Computed properties of KTlSnF6 (P3m1)

This crystal was built from Tl2SnF6 (P-3m1) by replacing 50% of the Tl by Cs in an ordered pattern, then replacing Cs by K.

How was it computed?
PBE: plane-wave DFT (our DFT code), gave the structure
HSE06@PBE: hybrid DFT (GPAW), at the PBE geometry
SevenNet-0: machine-learned potential, relaxed for itself

Computing times, on virtual CPUs of a shared Intel Xeon (Granite Rapids) server
Method | k-points | One run
PBE (our DFT code) | 5×5×5 | not given
MS2 (GPAW) | 5×5×5 | 6.1 min on 2 CPUs
HSE06@PBE (GPAW) | 3×3×3 | 2.2 min on 2 CPUs
SevenNet-0 | n/a | under 1 s on 1 CPU
One run is the wall time to compute the 9-atom cell from scratch, at fixed geometry with those k-points, plus any analysis of its bands, orbitals and charges, which differs between methods.

The HSE06@PBE k-mesh misses a band edge, which was reached by a step of 0.08 eV along the PBE bands. Spin-orbit coupling is left out of the properties listed below, though the crystal holds Tl.

Where are the atoms?
data_KTlSnF6
_symmetry_space_group_name_H-M 'P3m1'
_symmetry_Int_Tables_number 156
_cell_length_a 6.108
_cell_length_b 6.108
_cell_length_c 4.908
_cell_angle_alpha 90
_cell_angle_beta 90
_cell_angle_gamma 120
loop_
_atom_site_label
_atom_site_fract_x
_atom_site_fract_y
_atom_site_fract_z
F1 0.317 0.1585 0.7724
F2 0.1575 0.3149 0.2232
Sn1 0 0 0.9967
K1 0.6667 0.3333 0.3194
Tl1 0.3333 0.6667 0.6974

What is known of its stability?
At 0 K, PBE finds it unstable, with imaginary vibration at the zone centre (down to 43i cm⁻¹).

What does the calculation predict?
Property | Method and value
Band gap (eV) | PBE gives 4.67, HSE06@PBE gives 5.99
Formation energy (eV/atom) | PBE gives −2.487, SevenNet-0 gives −2.482
Volume per atom (Å³) | PBE gives 17.62, SevenNet-0 gives 17.46
Bulk modulus (GPa) | PBE gives 22, SevenNet-0 gives 24

In PBE the gap is indirect; the valence edge is mainly Tl s and F p. PBEsol in the program VASP disagrees on the volume per atom, giving 16.11 Å³.